Crystal record: Cu2GaAlTe4 (I-4)

Cu2GaAlTe4 was built from Cu2GaAlSe4 (I-4; itself made from CuGaSe2 by substitution) by replacing Se by Te.

The geometry is from PBE (Quantum ESPRESSO, 50 Ry cutoff) under symmetry constraints. Single-point runs followed with LAK (VASP). Values from the machine-learned potential PET-OMat-S+D3(BJ) follow a separate relaxation.

Computing times, on virtual CPUs of a shared server
Method | k-points | One run
PBE (Quantum ESPRESSO) | 6×6×6 | 2.7 min on 8 CPUs
LAK (VASP) | 6×6×6 | not given
PET-OMat-S+D3(BJ) | n/a | under 1 s on 1 CPU
One run is the wall time to compute the 8-atom cell from scratch, at fixed geometry with those k-points, plus any analysis of its bands, orbitals and charges, which differs between methods.

Spin-orbit coupling is left out of the properties listed below, though the crystal holds Te.

The crystal is tetragonal (I-4). Its primitive cell in POSCAR format:
Cu2GaAlTe4
1.0
-3.0518 3.0518 6.0728
3.0518 -3.0518 6.0728
3.0518 3.0518 -6.0728
Al Cu Ga Te
1 2 1 4
Direct
0.25 0.75 0.5
0.75 0.25 0.5
0 0 0
0.5 0.5 0
0.1141 0.1228 0.4884
0.8772 0.3656 0.9913
0.3743 0.8859 0.0087
0.6344 0.6257 0.5116

Al has 4 Te at 2.66 Å; Ga has 4 Te at 2.69 Å; Cu has 4 Te at 2.60 Å.

Band gap (eV): PBE gives 0.51, LAK gives 1.01
Formation energy (eV/atom): PBE gives −0.299, PET-OMat-S+D3(BJ) gives −0.230
Volume per atom (Å³): PBE gives 28.28, PET-OMat-S+D3(BJ) gives 26.86
Bulk modulus (GPa): PET-OMat-S+D3(BJ) gives 56

In PBE the gap is direct; the valence edge is mainly Te p and Cu d.

The measured band gap is 1.65 eV (Kassaa et al., 2022; on samples of about this composition whose sites are disordered), while PBE gives 0.51 eV.

At 0 K, PET-OMat-S+D3(BJ) finds no imaginary vibration in a supercell of 64 atoms.